Relaxed structures from a DFT study of interstitial As in HfO2 (Pca21)

They can include metastable forms and reference structures, such as a clean host or a free molecule. Learned potentials proposed many of the starting structures, and made any amorphous part.

A periodic cell (AsHf64O128, charge -3), relaxed in r2SCAN:
193
Lattice="0 10.0601 10.1175 0 10.0601 -10.1175 -10.4923 10.0601 0" pbc="T T T"
O -9.412 19.529 -9.175
O -1.453 10.39 -8.933
O -3.847 14.882 -8.891
O -6.456 15.293 -8.862
O -7.165 17.962 -8.298
O -2.14 13.095 -7.919
Hf -0.121 9.019 -7.598
Hf -5.406 13.925 -7.601
Hf -8.042 16.258 -7.567
Hf -2.843 11.233 -7.548
O -1.444 10.209 -6.316
O -4.027 14.903 -6.334
O -6.644 15.225 -6.341
O -9.166 19.612 -6.179
O -6.455 20.176 -6.161
O -5.929 12.91 -5.767
O -3.326 17.276 -5.76
O -5.946 17.853 -5.811
O -0.716 7.87 -5.74
O -8.484 17.12 -5.678
O -3.314 12.176 -5.639
O -0.649 13.017 -5.514
O -8.365 22.181 -5.368
Hf -7.699 13.901 -5.075
Hf -10.302 16.274 -5.098
Hf -10.24 21.269 -5.12
Hf -2.426 8.88 -5.039
Hf -5.076 11.23 -5.034
Hf -2.418 13.89 -5.048
Hf -5.054 16.232 -5.047
Hf -7.686 18.872 -5
O -1.213 5.248 -3.837
O -3.831 9.857 -3.781
O -6.451 10.235 -3.776
O -1.186 10.259 -3.812
O -9.078 14.902 -3.828
O -3.826 14.894 -3.792
O -6.456 15.282 -3.804
O -1.205 15.293 -3.774
O -3.766 19.957 -3.776
O -9.072 24.971 -3.769
O -9.06 19.92 -3.739
O -6.412 20.32 -3.728
O -7.15 12.924 -3.268
O -9.788 17.27 -3.257
O -1.91 17.918 -3.292
O -1.92 7.897 -3.21
O -4.567 12.208 -3.201
O -1.97 12.955 -3.15
O -4.542 17.269 -3.24
O -7.147 17.943 -3.178
O -7.124 23.032 -3.181
O -9.804 22.273 -3.147
Hf -0.209 3.837 -2.644
Hf -8.061 11.229 -2.565
Hf -8.067 16.255 -2.551
Hf -2.783 6.182 -2.516
Hf -5.422 8.873 -2.501
Hf -0.165 8.898 -2.536
Hf -2.799 11.227 -2.534
Hf -5.428 13.912 -2.537
Hf -0.188 13.906 -2.52
Hf -2.783 16.26 -2.535
Hf -5.386 18.968 -2.487
Hf -8.04 21.317 -2.546
O -1.397 5.13 -1.282
O -4.046 9.873 -1.258
O -1.419 10.242 -1.275
O -9.312 14.895 -1.319
O -4.057 14.896 -1.269
O -6.679 15.289 -1.282
O -1.44 15.263 -1.266
O -9.288 19.928 -1.256
O -1.478 20.117 -1.299
O -9.305 24.982 -1.254
O -6.677 10.269 -1.229
O -4.059 19.99 -1.25
O -6.684 20.318 -1.242
O -8.65 12.291 -0.8
O -0.731 17.877 -0.755
O -3.315 7.209 -0.718
O -5.947 7.877 -0.725
O -0.705 7.874 -0.697
O -3.346 12.217 -0.704
O -5.982 12.926 -0.739
O -0.707 12.925 -0.69
O -8.586 17.255 -0.727
O -3.349 17.268 -0.744
O -5.95 17.977 -0.688
O -8.561 22.293 -0.702
O -5.934 23.003 -0.696
O -8.571 27.339 -0.717
O -3.354 22.309 -0.572
Hf -10.406 11.292 -0.092
Hf -5.063 6.181 -0.016
Hf -7.743 8.916 0.047
Hf -2.452 8.886 0.007
Hf -5.095 11.243 -0.009
Hf -7.746 13.942 -0.05
Hf -2.453 13.912 -0.02
Hf -10.322 16.226 -0.001
Hf -5.072 16.288 -0.026
Hf -7.726 18.949 -0.009
Hf -2.493 18.953 0.023
Hf -10.314 21.295 -0.015
Hf -5.109 21.295 0.028
Hf -7.697 23.982 0
Hf -10.316 26.357 0.047
Hf -2.263 3.772 0.134
O -0.353 3.303 0.549
O -1.222 10.279 1.244
O -3.813 14.936 1.242
O -1.22 15.281 1.235
O -6.427 15.38 1.25
O -9.102 19.931 1.245
O -1.316 5.45 1.293
O -3.865 9.881 1.258
O -9.016 15.002 1.261
O -3.936 19.888 1.276
O -6.509 20.32 1.27
O -9.062 24.948 1.258
O -6.486 10.293 1.36
O -7.069 13.071 1.711
O -4.54 7.191 1.794
O -4.557 12.259 1.78
O -1.938 12.932 1.798
O -9.787 17.284 1.827
O -4.521 17.278 1.805
O -7.176 17.977 1.821
O -1.872 17.987 1.795
O -9.786 22.29 1.785
O -7.164 22.988 1.801
O -1.969 7.973 1.865
O -4.607 22.236 1.88
O -9.808 27.235 1.941
As -9.775 11.74 2.36
Hf -0.256 3.986 2.549
Hf -2.822 6.216 2.529
Hf -0.184 8.896 2.516
Hf -2.802 11.238 2.509
Hf -0.159 13.924 2.489
Hf -5.356 14.028 2.455
Hf -8.018 16.29 2.545
Hf -2.757 16.329 2.506
Hf -5.431 18.966 2.52
Hf -8.042 21.294 2.507
Hf -5.401 8.841 2.551
Hf -7.391 11.548 2.918
O -1.388 15.31 3.738
O -1.409 5.287 3.834
O -3.968 9.852 3.795
O -1.405 10.279 3.783
O -9.251 14.904 3.814
O -4.028 14.937 3.765
O -6.619 15.254 3.792
O -9.277 19.932 3.753
O -4.053 19.93 3.805
O -6.663 20.308 3.796
O -9.276 24.917 3.77
O -6.034 12.771 4.143
O -0.701 12.922 4.243
O -0.672 7.914 4.346
O -3.375 12.272 4.269
O -3.318 17.273 4.322
O -5.946 17.941 4.332
O -8.552 22.287 4.285
O -8.56 17.258 4.359
Hf -2.449 13.954 4.95
Hf -10.315 21.303 5.015
Hf -2.421 8.895 5.066
Hf -7.691 13.979 5.145
Hf -10.324 16.273 5.072
Hf -5.048 16.288 5.06
Hf -7.692 18.952 5.051
Hf -4.947 11.18 5.151
O -9.053 19.942 6.25
O -1.148 10.257 6.325
O -3.813 14.92 6.279
O -6.434 15.285 6.313
O -1.93 12.922 6.581
O -9.714 22.346 6.712
O -4.482 12.268 6.907
O -9.774 17.262 6.865
O -4.528 17.27 6.861
O -7.158 17.942 6.867
Hf -0.183 8.873 7.588
Hf -5.388 13.936 7.615
Hf -8.052 16.29 7.624
Hf -2.642 11.392 7.72
O -1.044 12.458 8.692
O -9.307 20.014 8.706
O -4.054 14.957 8.802
O -6.67 15.285 8.849

A periodic cell (AsHf64O128, charge -1), relaxed in r2SCAN:
193
Lattice="0 10.0601 10.1175 0 10.0601 -10.1175 -10.4923 10.0601 0" pbc="T T T"
O -9.414 19.445 -9.186
O -1.415 10.296 -8.949
O -3.845 14.886 -8.861
O -6.462 15.284 -8.857
O -7.164 17.945 -8.298
O -1.964 12.967 -8.23
Hf -0.174 8.931 -7.647
Hf -2.827 11.216 -7.611
Hf -5.43 13.915 -7.589
Hf -8.058 16.25 -7.576
O -9.156 19.895 -6.356
O -1.416 10.243 -6.346
O -4.039 14.894 -6.326
O -6.669 15.24 -6.327
O -6.429 20.154 -6.142
O -0.696 7.907 -5.759
O -5.946 12.909 -5.783
O -3.337 17.263 -5.786
O -5.964 17.847 -5.805
O -3.313 12.221 -5.74
O -8.552 17.217 -5.736
O -0.694 13.034 -5.573
O -8.41 22.223 -5.403
Hf -2.432 8.902 -5.062
Hf -5.068 11.24 -5.054
Hf -7.709 13.906 -5.06
Hf -10.325 16.277 -5.079
Hf -10.295 21.313 -5.077
Hf -2.477 13.915 -5.01
Hf -5.074 16.228 -5.043
Hf -7.701 18.894 -5.023
O -1.218 5.233 -3.813
O -3.829 9.874 -3.795
O -6.444 10.229 -3.799
O -1.204 10.274 -3.819
O -9.081 14.907 -3.8
O -3.845 14.908 -3.772
O -6.466 15.278 -3.785
O -1.215 15.298 -3.777
O -9.093 19.921 -3.806
O -3.779 19.963 -3.767
O -9.081 24.975 -3.767
O -6.441 20.322 -3.729
O -7.161 12.907 -3.285
O -9.805 17.269 -3.258
O -4.553 17.281 -3.252
O -1.931 17.927 -3.289
O -1.925 7.904 -3.239
O -4.565 12.23 -3.23
O -1.973 12.952 -3.17
O -7.174 17.941 -3.227
O -9.829 22.277 -3.176
O -7.139 23.032 -3.174
Hf -0.204 3.834 -2.577
Hf -8.044 11.206 -2.595
Hf -8.055 21.313 -2.557
Hf -2.781 6.208 -2.522
Hf -5.423 8.88 -2.509
Hf -0.176 8.9 -2.544
Hf -2.815 11.235 -2.524
Hf -5.467 13.905 -2.497
Hf -0.199 13.92 -2.511
Hf -8.071 16.256 -2.526
Hf -2.808 16.268 -2.519
Hf -5.424 18.947 -2.496
O -1.422 5.195 -1.261
O -4.047 9.872 -1.263
O -1.427 10.258 -1.283
O -9.358 14.891 -1.262
O -4.079 14.896 -1.258
O -6.736 15.26 -1.253
O -1.449 15.268 -1.261
O -9.293 19.95 -1.289
O -4.057 19.956 -1.266
O -9.312 24.975 -1.253
O -6.662 10.247 -1.242
O -6.688 20.325 -1.25
O -0.93 2.674 -1.026
O -8.589 12.198 -0.874
O -8.605 17.3 -0.756
O -0.745 17.898 -0.776
O -3.328 7.204 -0.717
O -5.949 7.865 -0.727
O -0.719 7.914 -0.713
O -3.368 12.221 -0.696
O -6.008 12.917 -0.702
O -0.726 12.928 -0.696
O -3.365 17.259 -0.736
O -5.976 17.963 -0.713
O -8.579 22.3 -0.718
O -3.382 22.301 -0.684
O -5.951 22.997 -0.696
O -8.574 27.306 -0.704
Hf -10.349 11.169 -0.141
Hf -2.432 3.844 0.015
Hf -5.079 6.189 -0.005
Hf -7.726 8.885 0.037
Hf -2.464 8.898 -0.004
Hf -5.113 11.239 -0.002
Hf -7.853 13.884 0.003
Hf -2.468 13.913 -0.009
Hf -10.312 16.302 0.024
Hf -5.101 16.276 -0.017
Hf -2.489 18.949 -0.019
Hf -7.732 18.972 -0.014
Hf -10.328 21.303 -0.019
Hf -5.112 21.292 0.008
Hf -7.708 23.979 0.001
Hf -10.337 26.346 0.033
O -9.954 13.013 0.971
O -1.244 10.276 1.238
O -8.969 15.163 1.242
O -1.232 15.268 1.246
O -9.109 19.953 1.23
O -1.239 5.275 1.267
O -3.872 9.869 1.264
O -3.827 14.921 1.257
O -6.413 15.382 1.281
O -3.922 19.897 1.253
O -6.502 20.334 1.264
O -9.078 24.936 1.262
O -6.498 10.285 1.369
O -4.544 7.177 1.797
O -1.95 7.916 1.821
O -4.605 12.238 1.821
O -1.954 12.929 1.814
O -7.143 13.098 1.777
O -9.797 17.333 1.838
O -4.534 17.275 1.812
O -7.176 18.001 1.805
O -1.903 17.953 1.771
O -9.805 22.294 1.798
O -4.564 22.274 1.829
O -7.173 22.985 1.804
O -9.847 27.2 1.936
As -9.696 11.685 2.283
Hf -2.817 6.214 2.524
Hf -5.397 8.824 2.55
Hf -0.192 8.926 2.512
Hf -2.818 11.237 2.516
Hf -0.175 13.925 2.513
Hf -5.368 14.037 2.47
Hf -2.781 16.301 2.516
Hf -5.424 18.969 2.513
Hf -8.05 21.298 2.512
Hf -0.257 3.97 2.63
Hf -7.99 16.327 2.561
Hf -7.329 11.539 2.961
O -9.275 19.931 3.743
O -1.435 5.274 3.817
O -3.965 9.839 3.801
O -1.409 10.279 3.773
O -9.259 14.893 3.814
O -4.031 14.917 3.794
O -6.617 15.256 3.814
O -1.409 15.306 3.769
O -4.036 19.937 3.788
O -6.655 20.314 3.787
O -9.289 24.938 3.793
O -6.034 12.761 4.171
O -0.691 7.912 4.345
O -3.359 12.254 4.315
O -0.716 12.931 4.297
O -3.316 17.275 4.333
O -5.953 17.935 4.317
O -8.571 22.29 4.305
O -8.57 17.259 4.38
Hf -2.432 8.884 5.046
Hf -2.447 13.942 5.015
Hf -7.688 18.955 5.045
Hf -10.322 21.299 5.019
Hf -4.954 11.18 5.146
Hf -10.324 16.284 5.081
Hf -5.048 16.289 5.07
Hf -7.693 13.993 5.156
O -9.079 19.925 6.234
O -1.189 10.253 6.299
O -3.822 14.915 6.317
O -6.434 15.287 6.33
O -1.938 12.916 6.731
O -9.776 22.307 6.776
O -4.521 12.257 6.887
O -9.785 17.254 6.868
O -4.536 17.267 6.874
O -7.167 17.948 6.87
Hf -0.193 8.869 7.549
Hf -2.733 11.306 7.645
Hf -5.402 13.93 7.625
Hf -8.049 16.29 7.629
O -9.282 19.942 8.693
O -1.439 10.155 8.799
O -4.021 14.903 8.859
O -6.658 15.283 8.853

A periodic cell (AsHf64O128, charge +1), relaxed in r2SCAN:
193
Lattice="0 10.0601 10.1175 0 10.0601 -10.1175 -10.4923 10.0601 0" pbc="T T T"
O -1.298 10.329 -8.889
O -3.862 14.906 -8.861
O -6.471 15.296 -8.853
O -9.32 19.885 -8.928
O -1.966 12.979 -8.269
O -7.185 17.968 -8.278
Hf -2.813 11.242 -7.583
Hf -5.432 13.916 -7.586
Hf -8.056 16.249 -7.561
As -9.275 21.247 -7.595
Hf -0.265 8.86 -7.541
O -1.476 10.183 -6.305
O -4.023 14.879 -6.331
O -6.659 15.23 -6.335
O -9.286 19.552 -6.118
O -6.496 20.164 -6.138
O -0.79 7.794 -5.786
O -5.951 12.904 -5.777
O -0.678 12.911 -5.803
O -3.334 17.25 -5.783
O -5.96 17.833 -5.794
O -3.323 12.217 -5.74
O -8.522 17.116 -5.686
O -8.438 22.247 -5.66
Hf -7.701 13.904 -5.059
Hf -2.428 13.889 -5.052
Hf -10.323 16.238 -5.062
Hf -10.284 21.235 -5.074
Hf -2.478 8.875 -5.022
Hf -5.083 11.234 -5.044
Hf -5.062 16.202 -5.041
Hf -7.705 18.857 -4.988
O -1.226 5.219 -3.801
O -3.838 9.873 -3.776
O -6.455 10.237 -3.778
O -1.194 10.242 -3.8
O -9.094 14.875 -3.794
O -3.821 14.877 -3.792
O -6.459 15.259 -3.796
O -1.193 15.261 -3.798
O -3.788 19.927 -3.754
O -9.07 24.97 -3.788
O -9.047 19.943 -3.726
O -6.423 20.291 -3.704
O -7.159 12.907 -3.258
O -9.799 17.271 -3.257
O -1.905 17.918 -3.266
O -9.783 22.306 -3.257
O -1.927 7.897 -3.216
O -4.553 12.22 -3.207
O -1.918 12.915 -3.234
O -4.543 17.252 -3.242
O -7.156 17.922 -3.187
O -7.135 22.987 -3.249
Hf -0.192 3.861 -2.558
Hf -8.043 11.226 -2.556
Hf -2.794 6.211 -2.513
Hf -5.433 8.887 -2.51
Hf -0.166 8.9 -2.514
Hf -2.793 11.234 -2.528
Hf -5.434 13.906 -2.51
Hf -0.165 13.909 -2.52
Hf -8.069 16.25 -2.534
Hf -2.794 16.25 -2.535
Hf -5.418 18.923 -2.47
Hf -8.038 21.308 -2.507
O -1.424 5.233 -1.263
O -4.038 9.864 -1.262
O -1.427 10.271 -1.262
O -9.325 14.916 -1.276
O -4.043 14.903 -1.266
O -6.687 15.278 -1.282
O -1.418 15.293 -1.267
O -9.293 24.988 -1.261
O -6.662 10.265 -1.226
O -9.299 19.95 -1.238
O -4.046 19.952 -1.247
O -6.681 20.318 -1.22
O -0.81 2.834 -0.84
O -8.61 12.254 -0.82
O -3.345 7.212 -0.707
O -5.978 7.902 -0.691
O -0.721 7.926 -0.701
O -3.357 12.238 -0.685
O -5.989 12.927 -0.68
O -0.724 12.933 -0.706
O -8.592 17.281 -0.729
O -3.336 17.29 -0.744
O -5.967 17.975 -0.68
O -0.712 17.962 -0.714
O -8.598 22.321 -0.717
O -3.347 22.296 -0.699
O -5.962 22.991 -0.708
O -8.579 27.346 -0.691
Hf -10.405 11.223 -0.191
Hf -2.48 3.867 0.007
Hf -5.085 6.195 -0.007
Hf -7.699 8.887 0.044
Hf -2.461 8.903 0.015
Hf -5.072 11.225 -0.044
Hf -7.781 13.943 -0.045
Hf -2.446 13.93 -0.016
Hf -10.332 16.301 -0.009
Hf -5.066 16.308 -0.034
Hf -7.73 18.968 0.025
Hf -2.477 18.971 0.002
Hf -10.333 21.304 0.012
Hf -5.102 21.298 0.023
Hf -7.712 23.989 0.017
Hf -10.331 26.343 0.024
O -9.111 15.011 1.235
O -6.465 15.465 1.23
O -1.246 5.266 1.255
O -3.828 9.927 1.278
O -6.397 10.233 1.315
O -1.221 10.264 1.267
O -3.837 14.931 1.253
O -1.23 15.28 1.26
O -3.87 19.922 1.275
O -9.098 19.958 1.271
O -6.477 20.331 1.287
O -9.094 24.965 1.264
O -9.891 12.508 1.396
O -4.537 7.18 1.795
O -1.946 7.908 1.83
O -2.01 12.923 1.816
O -7.237 13.274 1.812
O -9.803 17.301 1.814
O -4.54 17.268 1.822
O -1.939 17.958 1.785
O -9.815 22.298 1.821
O -4.556 22.286 1.825
O -7.182 22.986 1.812
O -4.802 12.227 1.921
O -7.201 18.006 1.853
O -9.807 27.304 1.863
Hf -0.234 3.969 2.527
Hf -2.807 6.203 2.532
Hf -0.182 8.91 2.526
Hf -0.196 13.914 2.531
Hf -5.373 14.188 2.464
Hf -8.056 16.302 2.522
Hf -5.43 18.961 2.54
Hf -8.05 21.3 2.545
Hf -5.385 8.776 2.591
Hf -2.801 11.226 2.57
Hf -2.781 16.298 2.552
Hf -6.821 11.647 2.791
O -1.411 5.24 3.795
O -3.993 9.831 3.826
O -1.419 10.256 3.787
O -9.279 14.894 3.792
O -4.033 14.931 3.807
O -6.634 15.289 3.792
O -1.431 15.255 3.784
O -9.293 19.928 3.788
O -4.068 19.941 3.806
O -6.676 20.314 3.811
O -9.303 24.917 3.78
O -5.947 12.839 4.247
O -0.698 7.892 4.345
O -0.725 12.906 4.327
O -3.356 17.27 4.344
O -3.337 12.218 4.371
O -8.575 17.253 4.356
O -5.959 17.954 4.357
O -8.579 22.281 4.352
Hf -2.425 8.86 5.059
Hf -2.457 13.918 5.06
Hf -7.711 13.952 5.1
Hf -10.317 16.269 5.069
Hf -5.078 16.295 5.093
Hf -7.704 18.948 5.059
Hf -10.327 21.291 5.058
Hf -4.968 11.16 5.206
O -1.199 10.231 6.314
O -3.841 14.906 6.329
O -6.46 15.281 6.326
O -9.082 19.921 6.304
O -1.926 12.914 6.826
O -4.523 12.245 6.909
O -9.782 17.25 6.873
O -4.548 17.271 6.888
O -7.167 17.947 6.883
O -9.804 22.278 6.859
Hf -0.172 8.858 7.568
Hf -2.779 11.266 7.619
Hf -5.428 13.933 7.613
Hf -8.046 16.277 7.612
O -1.427 10.222 8.812
O -9.272 19.918 8.807
O -4.039 14.905 8.857
O -6.66 15.291 8.854

A periodic cell (AsHf64O128, charge +3), relaxed in r2SCAN:
193
Lattice="0 10.0601 10.1175 0 10.0601 -10.1175 -10.4923 10.0601 0" pbc="T T T"
O -3.819 14.921 -8.851
O -1.241 10.268 -8.825
O -6.455 15.293 -8.833
O -9.119 19.952 -8.848
O -1.908 12.911 -8.298
O -7.208 18.001 -8.233
Hf -0.111 8.93 -7.651
Hf -2.837 11.276 -7.561
Hf -5.409 13.934 -7.594
Hf -8.02 16.28 -7.558
O -1.274 10.317 -6.306
O -4.021 14.919 -6.322
O -6.635 15.29 -6.316
O -9.209 19.937 -6.331
O -3.321 12.294 -5.785
O -5.954 12.94 -5.845
O -0.658 12.952 -5.767
O -3.3 17.264 -5.754
O -5.905 17.954 -5.783
O -8.489 22.319 -5.815
O -0.511 7.946 -5.739
O -8.53 17.232 -5.741
Hf -7.676 13.913 -5.086
Hf -2.406 13.969 -5.055
Hf -7.638 18.95 -5.061
Hf -10.148 21.399 -5.072
As -1.682 9.035 -5.01
Hf -10.244 16.181 -5.037
Hf -5.051 16.277 -5.048
Hf -5.018 11.501 -4.865
O -5.885 9.799 -4
O -0.853 10.078 -3.852
O -1.183 5.216 -3.782
O -3.468 10.229 -3.812
O -9.046 14.875 -3.786
O -3.799 14.92 -3.785
O -6.451 15.247 -3.784
O -1.179 15.298 -3.787
O -3.766 19.944 -3.786
O -8.901 19.969 -3.778
O -6.361 20.297 -3.798
O -9.065 24.972 -3.782
O -7.021 12.727 -3.402
O -1.844 12.908 -3.301
O -9.738 17.232 -3.265
O -9.728 22.322 -3.268
O -7.13 22.977 -3.254
O -1.813 7.866 -3.194
O -4.521 17.259 -3.235
O -7.115 17.933 -3.249
O -1.898 17.952 -3.224
O -4.468 12.366 -3.139
Hf -0.178 3.882 -2.499
Hf -2.749 6.207 -2.534
Hf -0.148 13.932 -2.527
Hf -5.41 14.006 -2.475
Hf -8.011 16.279 -2.529
Hf -2.778 16.282 -2.513
Hf -5.38 18.951 -2.523
Hf -7.977 21.306 -2.514
Hf -0.037 8.78 -2.39
Hf -8.117 11.356 -2.399
Hf -2.72 11.378 -2.367
Hf -5.482 8.748 -2.179
O -1.423 5.255 -1.252
O -4.07 9.944 -1.256
O -6.723 10.195 -1.326
O -1.388 10.216 -1.291
O -1.399 15.282 -1.254
O -6.635 20.316 -1.275
O -9.275 14.919 -1.249
O -4.033 14.925 -1.244
O -6.662 15.299 -1.246
O -4.024 19.938 -1.249
O -9.247 19.965 -1.235
O -9.29 24.965 -1.245
O -3.445 7.308 -0.837
O -6.015 12.9 -0.756
O -0.757 12.874 -0.777
O -8.618 17.319 -0.771
O -0.723 2.886 -0.712
O -0.722 7.869 -0.653
O -8.629 12.284 -0.664
O -3.32 17.273 -0.702
O -5.953 17.967 -0.703
O -0.719 17.956 -0.681
O -8.583 22.318 -0.716
O -3.327 22.312 -0.73
O -5.954 22.99 -0.712
O -8.62 27.34 -0.718
O -3.36 12.284 -0.621
O -6.043 7.84 -0.512
Hf -2.451 3.86 0.017
Hf -2.456 8.901 0.012
Hf -10.387 11.27 0.042
Hf -5.091 11.272 0.035
Hf -7.697 13.965 0.035
Hf -2.434 13.96 0.044
Hf -10.314 16.252 0.042
Hf -5.064 16.306 0.032
Hf -7.701 18.971 -0.016
Hf -2.467 18.953 0.035
Hf -10.307 21.315 0.016
Hf -5.057 21.314 -0.015
Hf -7.706 23.974 0.034
Hf -10.323 26.317 0.025
Hf -5.05 6.141 0.057
Hf -7.788 8.881 0.055
O -6.488 10.259 1.229
O -6.482 20.357 1.224
O -1.206 5.213 1.273
O -3.844 9.87 1.258
O -1.221 10.265 1.256
O -9.076 14.912 1.28
O -3.838 14.918 1.266
O -6.455 15.284 1.269
O -1.206 15.28 1.278
O -9.086 19.924 1.28
O -3.856 19.943 1.285
O -9.079 24.983 1.278
O -4.529 7.201 1.819
O -1.923 7.895 1.795
O -9.781 12.232 1.847
O -4.544 12.206 1.831
O -7.148 12.912 1.792
O -1.913 12.933 1.833
O -9.773 17.261 1.831
O -4.521 17.296 1.809
O -7.163 17.939 1.772
O -9.791 22.307 1.788
O -4.511 22.327 1.776
O -7.158 22.986 1.819
O -9.774 27.341 1.817
O -1.89 17.961 1.871
Hf -5.497 19.001 2.423
Hf -0.157 3.865 2.546
Hf -5.404 8.895 2.529
Hf -0.166 8.905 2.537
Hf -8.002 11.222 2.515
Hf -2.771 11.218 2.542
Hf -5.416 13.876 2.5
Hf -0.158 13.913 2.542
Hf -8.045 16.277 2.536
Hf -2.785 16.266 2.532
Hf -2.779 6.229 2.563
Hf -8.053 21.289 2.551
O -6.793 20.182 3.748
O -1.386 5.236 3.795
O -4.011 9.86 3.79
O -6.61 10.277 3.779
O -1.403 10.252 3.803
O -3.981 14.756 3.752
O -9.256 14.915 3.802
O -6.643 15.244 3.776
O -1.363 15.311 3.808
O -9.334 19.93 3.827
O -4.246 20.076 3.766
O -9.243 24.939 3.798
O -0.689 7.877 4.326
O -0.674 12.922 4.348
O -3.389 17.078 4.344
O -5.824 17.86 4.328
O -8.573 22.311 4.314
O -3.278 12.2 4.365
O -5.909 12.946 4.365
O -8.5 17.259 4.352
Hf -5.1 15.963 4.98
Hf -2.417 8.89 5.072
Hf -5.031 11.236 5.061
Hf -7.683 13.919 5.087
Hf -2.401 13.884 5.058
Hf -10.296 16.283 5.063
Hf -7.655 18.918 5.125
Hf -10.278 21.296 5.08
Hf -4.133 18.703 5.258
O -1.109 10.222 6.348
O -3.823 14.917 6.314
O -6.445 15.258 6.347
O -8.862 20.051 6.343
O -9.757 17.309 6.843
O -4.528 17.368 6.773
O -4.515 12.238 6.887
O -1.896 12.919 6.871
O -9.777 22.343 6.898
O -7.16 17.921 6.988
Hf -2.771 11.239 7.599
Hf -5.404 13.887 7.629
Hf -8.054 16.244 7.625
Hf -0.174 8.861 7.653
O -4.011 14.919 8.85
O -1.438 10.255 8.887
O -6.65 15.289 8.876
O -9.341 19.98 8.89
